Relaxed structures: VPd3

The outermost plane of Pd on both faces of a (111) film of VPd3 was replaced by Ni, Zn or Pt. The film has 20 atoms in its cell. They relaxed, at the in-plane lattice that an earlier step gave it.

A (111) film of VPd3, about 11 Å thick, spin-polarized, relaxed in PBEsol:
20
Lattice="5.428 0 0 -2.714 4.7008 0 0 0 21.8639" pbc="T T F"
Pd 0 1.592 6.504
Pd -1.335 3.905 6.504
Pd 1.335 3.905 6.504
V 2.714 1.567 6.638
V 0 3.134 8.546
Pd 1.356 0.783 8.739
Pd 4.072 0.783 8.739
Pd 2.714 3.135 8.739
V 0 0 10.932
Pd 2.714 0 10.932
Pd -1.357 2.35 10.932
Pd 1.357 2.35 10.932
Pd 0 1.566 13.125
Pd -1.358 3.918 13.125
Pd 1.358 3.918 13.125
V 2.714 1.567 13.318
V 0 3.134 15.226
Pd 1.379 0.796 15.36
Pd 4.049 0.796 15.36
Pd 2.714 3.109 15.36

A (111) film of VPd3, about 11 Å thick, spin-polarized, relaxed in r2SCAN (doubtful):
20
Lattice="5.428 0 0 -2.714 4.7008 0 0 0 21.8639" pbc="T T F"
Pd 0 1.581 6.413
Pd -1.345 3.91 6.413
Pd 1.345 3.91 6.413
V 2.714 1.567 6.57
V 0 3.134 8.54
Pd 1.347 0.778 8.701
Pd 4.081 0.778 8.701
Pd 2.714 3.145 8.701
V 0 0 10.932
Pd 2.714 0 10.932
Pd -1.357 2.35 10.932
Pd 1.357 2.35 10.932
Pd 0 1.555 13.163
Pd -1.367 3.923 13.163
Pd 1.367 3.923 13.163
V 2.714 1.567 13.324
V 0 3.134 15.293
Pd 1.369 0.791 15.451
Pd 4.059 0.791 15.451
Pd 2.714 3.12 15.451

A (111) film of VPd3, about 11 Å thick, with Ni for the outermost Pd, spin-polarized, relaxed in PBEsol:
20
Lattice="5.428 0 0 -2.714 4.7008 0 0 0 21.8571" pbc="T T F"
V 2.714 1.567 6.685
Ni 0 1.702 6.721
Ni -1.24 3.85 6.721
Ni 1.24 3.85 6.721
V 0 3.134 8.544
Pd 1.35 0.78 8.717
Pd 4.078 0.78 8.717
Pd 2.714 3.142 8.717
V 0 0 10.929
Pd 2.714 0 10.929
Pd -1.357 2.35 10.929
Pd 1.357 2.35 10.929
Pd 0 1.559 13.14
Pd -1.364 3.921 13.14
Pd 1.364 3.921 13.14
V 2.714 1.567 13.313
Ni 1.474 0.851 15.136
Ni 3.954 0.851 15.136
Ni 2.714 2.999 15.136
V 0 3.134 15.172

A (111) film of VPd3, about 11 Å thick, with Zn for the outermost Pd, spin-polarized, relaxed in PBEsol:
20
Lattice="5.428 0 0 -2.714 4.7008 0 0 0 21.8571" pbc="T T F"
Zn 0 1.541 6.473
Zn -1.38 3.93 6.473
Zn 1.38 3.93 6.473
V 2.714 1.567 6.593
Pd 1.353 0.781 8.687
Pd 4.075 0.781 8.687
Pd 2.714 3.138 8.687
V 0 3.134 8.765
V 0 0 10.929
Pd 2.714 0 10.929
Pd -1.357 2.35 10.929
Pd 1.357 2.35 10.929
V 2.714 1.567 13.092
Pd 0 1.563 13.17
Pd -1.361 3.919 13.17
Pd 1.361 3.919 13.17
V 0 3.134 15.264
Zn 1.334 0.77 15.384
Zn 4.094 0.77 15.384
Zn 2.714 3.16 15.384

A (111) film of VPd3, about 11 Å thick, with Zn for the outermost Pd, spin-polarized, relaxed in r2SCAN:
20
Lattice="5.428 0 0 -2.714 4.7008 0 0 0 21.8571" pbc="T T F"
Zn 0 1.552 6.417
Zn -1.37 3.925 6.417
Zn 1.37 3.925 6.417
V 2.714 1.567 6.484
Pd 1.352 0.78 8.628
Pd 4.076 0.78 8.628
Pd 2.714 3.14 8.628
V 0 3.134 8.773
V 0 0 10.929
Pd 2.714 0 10.929
Pd -1.357 2.35 10.929
Pd 1.357 2.35 10.929
V 2.714 1.567 13.084
Pd 0 1.561 13.229
Pd -1.362 3.92 13.229
Pd 1.362 3.92 13.229
Zn 1.344 0.776 15.44
Zn 4.084 0.776 15.44
V 0 3.134 15.373
Zn 2.714 3.149 15.44

A (111) film of VPd3, about 11 Å thick, with Pt for the outermost Pd, spin-polarized, relaxed in PBEsol:
20
Lattice="5.428 0 0 -2.714 4.7008 0 0 0 21.8571" pbc="T T F"
Pt 0 1.589 6.488
Pt -1.338 3.906 6.488
Pt 1.338 3.906 6.488
V 2.714 1.567 6.584
V 0 3.134 8.519
Pd 1.356 0.783 8.745
Pd 4.072 0.783 8.745
Pd 2.714 3.135 8.745
V 0 0 10.929
Pd 2.714 0 10.929
Pd -1.357 2.35 10.929
Pd 1.357 2.35 10.929
Pd 0 1.566 13.112
Pd -1.358 3.918 13.112
Pd 1.358 3.918 13.112
V 2.714 1.567 13.339
V 0 3.134 15.273
Pt 1.376 0.795 15.369
Pt 4.052 0.795 15.369
Pt 2.714 3.112 15.369

A (111) film of VPd3, about 11 Å thick, with Pt for the outermost Pd, spin-polarized, relaxed in r2SCAN (doubtful):
20
Lattice="5.428 0 0 -2.714 4.7008 0 0 0 21.8571" pbc="T T F"
Pt 0 1.586 6.42
Pt -1.341 3.908 6.42
Pt 1.341 3.908 6.42
V 2.714 1.567 6.459
V 0 3.134 8.485
Pd 1.349 0.779 8.718
Pd 4.079 0.779 8.718
Pd 2.714 3.144 8.718
V 0 0 10.929
Pd 2.714 0 10.929
Pd -1.357 2.35 10.929
Pd 1.357 2.35 10.929
Pd 0 1.557 13.139
Pd -1.365 3.922 13.139
Pd 1.365 3.922 13.139
V 2.714 1.567 13.372
Pt 1.373 0.793 15.437
Pt 4.055 0.793 15.437
V 0 3.134 15.398
Pt 2.714 3.115 15.437
